Relaxed structures: K2TiMoO6

Hydrostatic pressure was applied to K2TiMoO6. The atoms and the lattice relaxed at each pressure.

K2TiMoO6 (P4/mmm), at 5 GPa, relaxed in r2SCAN (VASP):
{"group": "P4/mmm", "cell": {"a": 3.876, "c": 7.824}, "sites": [["K", "2h", 0.5, 0.5, 0.2603], ["Mo", "1a", 0, 0, 0], ["O", "2e", 0, 0.5, 0.5], ["O", "2f", 0, 0.5, 0], ["O", "2g", 0, 0, 0.2378], ["Ti", "1b", 0, 0, 0.5]]}

K2TiMoO6 (P4/mmm), at 5 GPa, relaxed in PBEsol (Quantum ESPRESSO):
{"group": "P4/mmm", "cell": {"a": 3.859, "c": 7.785}, "sites": [["K", "2h", 0.5, 0.5, 0.2602], ["Mo", "1a", 0, 0, 0], ["O", "2e", 0, 0.5, 0.5], ["O", "2f", 0, 0.5, 0], ["O", "2g", 0, 0, 0.239], ["Ti", "1b", 0, 0, 0.5]]}

K2TiMoO6 (P4/mmm), at 5 GPa, relaxed in PBE (SIESTA):
{"group": "P4/mmm", "cell": {"a": 3.903, "c": 7.885}, "sites": [["K", "2h", 0.5, 0.5, 0.2591], ["Mo", "1a", 0, 0, 0], ["O", "2e", 0, 0.5, 0.5], ["O", "2f", 0, 0.5, 0], ["O", "2g", 0, 0, 0.2387], ["Ti", "1b", 0, 0, 0.5]]}

K2TiMoO6 (P4/mmm), at 10 GPa, relaxed in r2SCAN (VASP):
{"group": "P4/mmm", "cell": {"a": 3.848, "c": 7.751}, "sites": [["K", "2h", 0.5, 0.5, 0.2604], ["Mo", "1a", 0, 0, 0], ["O", "2e", 0, 0.5, 0.5], ["O", "2f", 0, 0.5, 0], ["O", "2g", 0, 0, 0.239], ["Ti", "1b", 0, 0, 0.5]]}

K2TiMoO6 (P4/mmm), at 10 GPa, relaxed in PBEsol (Quantum ESPRESSO):
{"group": "P4/mmm", "cell": {"a": 3.831, "c": 7.713}, "sites": [["K", "2h", 0.5, 0.5, 0.2602], ["Mo", "1a", 0, 0, 0], ["O", "2e", 0, 0.5, 0.5], ["O", "2f", 0, 0.5, 0], ["O", "2g", 0, 0, 0.2401], ["Ti", "1b", 0, 0, 0.5]]}

K2TiMoO6 (P4/mmm), at 10 GPa, relaxed in PBE (SIESTA):
{"group": "P4/mmm", "cell": {"a": 3.872, "c": 7.806}, "sites": [["K", "2h", 0.5, 0.5, 0.2591], ["Mo", "1a", 0, 0, 0], ["O", "2e", 0, 0.5, 0.5], ["O", "2f", 0, 0.5, 0], ["O", "2g", 0, 0, 0.2399], ["Ti", "1b", 0, 0, 0.5]]}

K2TiMoO6 (P4/mmm), at 15 GPa, relaxed in r2SCAN (VASP):
{"group": "P4/mmm", "cell": {"a": 3.823, "c": 7.688}, "sites": [["K", "2h", 0.5, 0.5, 0.2603], ["Mo", "1a", 0, 0, 0], ["O", "2e", 0, 0.5, 0.5], ["O", "2f", 0, 0.5, 0], ["O", "2g", 0, 0, 0.24], ["Ti", "1b", 0, 0, 0.5]]}

K2TiMoO6 (P4/mmm), at 15 GPa, relaxed in PBEsol (Quantum ESPRESSO):
{"group": "P4/mmm", "cell": {"a": 3.806, "c": 7.65}, "sites": [["K", "2h", 0.5, 0.5, 0.2602], ["Mo", "1a", 0, 0, 0], ["O", "2e", 0, 0.5, 0.5], ["O", "2f", 0, 0.5, 0], ["O", "2g", 0, 0, 0.241], ["Ti", "1b", 0, 0, 0.5]]}

K2TiMoO6 (P4/mmm), at 15 GPa, relaxed in PBE (SIESTA):
{"group": "P4/mmm", "cell": {"a": 3.845, "c": 7.734}, "sites": [["K", "2h", 0.5, 0.5, 0.2593], ["Mo", "1a", 0, 0, 0], ["O", "2e", 0, 0.5, 0.5], ["O", "2f", 0, 0.5, 0], ["O", "2g", 0, 0, 0.2409], ["Ti", "1b", 0, 0, 0.5]]}

K2TiMoO6 (P4/mmm), at 20 GPa, relaxed in r2SCAN (VASP):
{"group": "P4/mmm", "cell": {"a": 3.799, "c": 7.631}, "sites": [["K", "2h", 0.5, 0.5, 0.2603], ["Mo", "1a", 0, 0, 0], ["O", "2e", 0, 0.5, 0.5], ["O", "2f", 0, 0.5, 0], ["O", "2g", 0, 0, 0.2407], ["Ti", "1b", 0, 0, 0.5]]}

K2TiMoO6 (P4/mmm), at 20 GPa, relaxed in PBEsol (Quantum ESPRESSO):
{"group": "P4/mmm", "cell": {"a": 3.782, "c": 7.594}, "sites": [["K", "2h", 0.5, 0.5, 0.2601], ["Mo", "1a", 0, 0, 0], ["O", "2e", 0, 0.5, 0.5], ["O", "2f", 0, 0.5, 0], ["O", "2g", 0, 0, 0.2418], ["Ti", "1b", 0, 0, 0.5]]}

K2TiMoO6 (P4/mmm), at 20 GPa, relaxed in PBE (SIESTA):
{"group": "P4/mmm", "cell": {"a": 3.821, "c": 7.676}, "sites": [["K", "2h", 0.5, 0.5, 0.2593], ["Mo", "1a", 0, 0, 0], ["O", "2e", 0, 0.5, 0.5], ["O", "2f", 0, 0.5, 0], ["O", "2g", 0, 0, 0.2417], ["Ti", "1b", 0, 0, 0.5]]}
